Relaxed structures: SiC

Hydrostatic pressure was applied to SiC. The atoms and the lattice relaxed at each pressure.

SiC (P63mc), at 2.5 GPa, relaxed in PBEsol (ABINIT):
{"group": "P6_3mc", "cell": {"a": 3.065, "c": 10.032}, "sites": [["C", "2a", 0, 0, 0.4995], ["C", "2b", "1/3", "2/3", 0.7502], ["Si", "2a", 0, 0, 0.3121], ["Si", "2b", "1/3", "2/3", 0.5622]]}

SiC (P63mc), at 7.5 GPa, relaxed in PBEsol (ABINIT):
{"group": "P6_3mc", "cell": {"a": 3.044, "c": 9.962}, "sites": [["C", "2a", 0, 0, 0.4995], ["C", "2b", "1/3", "2/3", 0.7502], ["Si", "2a", 0, 0, 0.3121], ["Si", "2b", "1/3", "2/3", 0.5622]]}
